Relaxed structures: W4Mo3

Biaxial strain was applied to W4Mo3 in the (0001) plane. Positive strain is tensile. Indices refer to the conventional cell of the ordered crystal (R-3m). On the cubic axes of the simpler crystal in which W and Mo aren't told apart, (0001) is of the type {111}. The atoms and the rest of the lattice relaxed, so that the only stress is the imposed one.

W4Mo3 (R-3m), relaxed in r2SCAN:
{"group": "R-3m", "cell": {"a": 4.471, "c": 19.155}, "sites": [["Mo", "3a", 0, 0, 0], ["Mo", "6c", 0, 0, 0.143], ["W", "6c", 0, 0, 0.2858], ["W", "6c", 0, 0, 0.4286]]}

W4Mo3 (R-3m), relaxed in PBEsol:
{"group": "R-3m", "cell": {"a": 4.447, "c": 19.051}, "sites": [["Mo", "3a", 0, 0, 0], ["Mo", "6c", 0, 0, 0.143], ["W", "6c", 0, 0, 0.2858], ["W", "6c", 0, 0, 0.4286]]}

W4Mo3 (R-3m), relaxed in r2SCAN+SOC:
{"group": "R-3m", "cell": {"a": 4.471, "c": 19.162}, "sites": [["Mo", "3a", 0, 0, 0], ["Mo", "6c", 0, 0, 0.1429], ["W", "6c", 0, 0, 0.2859], ["W", "6c", 0, 0, 0.4286]]}

W4Mo3 (R-3m), relaxed in HSE06:
{"group": "R-3m", "cell": {"a": 4.454, "c": 19.134}, "sites": [["Mo", "3a", 0, 0, 0], ["Mo", "6c", 0, 0, 0.1429], ["W", "6c", 0, 0, 0.2858], ["W", "6c", 0, 0, 0.4287]]}

W4Mo3 (R-3m), -2.4% biaxial strain in the (0001) plane, relaxed in r2SCAN:
{"group": "R-3m", "cell": {"a": 4.364, "c": 19.616}, "sites": [["Mo", "3a", 0, 0, 0], ["Mo", "6c", 0, 0, 0.143], ["W", "6c", 0, 0, 0.2859], ["W", "6c", 0, 0, 0.4287]]}

W4Mo3 (R-3m), -2.4% biaxial strain in the (0001) plane, relaxed in PBEsol:
{"group": "R-3m", "cell": {"a": 4.34, "c": 19.513}, "sites": [["Mo", "3a", 0, 0, 0], ["Mo", "6c", 0, 0, 0.143], ["W", "6c", 0, 0, 0.2859], ["W", "6c", 0, 0, 0.4287]]}

W4Mo3 (R-3m), -2.4% biaxial strain in the (0001) plane, relaxed in HSE06:
{"group": "R-3m", "cell": {"a": 4.348, "c": 19.572}, "sites": [["Mo", "3a", 0, 0, 0], ["Mo", "6c", 0, 0, 0.143], ["W", "6c", 0, 0, 0.286], ["W", "6c", 0, 0, 0.4288]]}

W4Mo3 (R-3m), -1.2% biaxial strain in the (0001) plane, relaxed in r2SCAN:
{"group": "R-3m", "cell": {"a": 4.418, "c": 19.37}, "sites": [["Mo", "3a", 0, 0, 0], ["Mo", "6c", 0, 0, 0.143], ["W", "6c", 0, 0, 0.2859], ["W", "6c", 0, 0, 0.4286]]}

W4Mo3 (R-3m), -1.2% biaxial strain in the (0001) plane, relaxed in PBEsol:
{"group": "R-3m", "cell": {"a": 4.394, "c": 19.263}, "sites": [["Mo", "3a", 0, 0, 0], ["Mo", "6c", 0, 0, 0.143], ["W", "6c", 0, 0, 0.2858], ["W", "6c", 0, 0, 0.4287]]}

W4Mo3 (R-3m), -1.2% biaxial strain in the (0001) plane, relaxed in HSE06:
{"group": "R-3m", "cell": {"a": 4.401, "c": 19.336}, "sites": [["Mo", "3a", 0, 0, 0], ["Mo", "6c", 0, 0, 0.143], ["W", "6c", 0, 0, 0.2859], ["W", "6c", 0, 0, 0.4288]]}

W4Mo3 (R-3m), +1.2% biaxial strain in the (0001) plane, relaxed in r2SCAN:
{"group": "R-3m", "cell": {"a": 4.525, "c": 18.961}, "sites": [["Mo", "3a", 0, 0, 0], ["Mo", "6c", 0, 0, 0.1429], ["W", "6c", 0, 0, 0.2858], ["W", "6c", 0, 0, 0.4286]]}

W4Mo3 (R-3m), +1.2% biaxial strain in the (0001) plane, relaxed in PBEsol:
{"group": "R-3m", "cell": {"a": 4.501, "c": 18.863}, "sites": [["Mo", "3a", 0, 0, 0], ["Mo", "6c", 0, 0, 0.1429], ["W", "6c", 0, 0, 0.2857], ["W", "6c", 0, 0, 0.4286]]}

W4Mo3 (R-3m), +1.2% biaxial strain in the (0001) plane, relaxed in HSE06:
{"group": "R-3m", "cell": {"a": 4.508, "c": 18.952}, "sites": [["Mo", "3a", 0, 0, 0], ["Mo", "6c", 0, 0, 0.1429], ["W", "6c", 0, 0, 0.2858], ["W", "6c", 0, 0, 0.4287]]}

W4Mo3 (R-3m), +2.4% biaxial strain in the (0001) plane, relaxed in r2SCAN:
{"group": "R-3m", "cell": {"a": 4.579, "c": 18.794}, "sites": [["Mo", "3a", 0, 0, 0], ["Mo", "6c", 0, 0, 0.1429], ["W", "6c", 0, 0, 0.2857], ["W", "6c", 0, 0, 0.4286]]}

W4Mo3 (R-3m), +2.4% biaxial strain in the (0001) plane, relaxed in PBEsol:
{"group": "R-3m", "cell": {"a": 4.554, "c": 18.692}, "sites": [["Mo", "3a", 0, 0, 0], ["Mo", "6c", 0, 0, 0.1429], ["W", "6c", 0, 0, 0.2856], ["W", "6c", 0, 0, 0.4286]]}

W4Mo3 (R-3m), +2.4% biaxial strain in the (0001) plane, relaxed in r2SCAN+SOC:
{"group": "R-3m", "cell": {"a": 4.579, "c": 18.805}, "sites": [["Mo", "3a", 0, 0, 0], ["Mo", "6c", 0, 0, 0.1428], ["W", "6c", 0, 0, 0.2857], ["W", "6c", 0, 0, 0.4286]]}

W4Mo3 (R-3m), +2.4% biaxial strain in the (0001) plane, relaxed in HSE06:
{"group": "R-3m", "cell": {"a": 4.561, "c": 18.782}, "sites": [["Mo", "3a", 0, 0, 0], ["Mo", "6c", 0, 0, 0.1428], ["W", "6c", 0, 0, 0.2857], ["W", "6c", 0, 0, 0.4287]]}

W4Mo3 (R-3m), +2.4% biaxial strain in the (0001) plane, other dimensions held, relaxed in r2SCAN:
{"group": "R-3m", "cell": {"a": 4.579, "c": 19.156}, "sites": [["Mo", "3a", 0, 0, 0], ["Mo", "6c", 0, 0, 0.1429], ["W", "6c", 0, 0, 0.2858], ["W", "6c", 0, 0, 0.4285]]}

W4Mo3 (R-3m), +2.4% biaxial strain in the (0001) plane, other dimensions held, relaxed in PBEsol:
{"group": "R-3m", "cell": {"a": 4.554, "c": 19.051}, "sites": [["Mo", "3a", 0, 0, 0], ["Mo", "6c", 0, 0, 0.1429], ["W", "6c", 0, 0, 0.2857], ["W", "6c", 0, 0, 0.4286]]}

W4Mo3 (R-3m), +2.4% biaxial strain in the (0001) plane, other dimensions held, relaxed in HSE06:
{"group": "R-3m", "cell": {"a": 4.561, "c": 19.132}, "sites": [["Mo", "3a", 0, 0, 0], ["Mo", "6c", 0, 0, 0.1429], ["W", "6c", 0, 0, 0.2858], ["W", "6c", 0, 0, 0.4287]]}
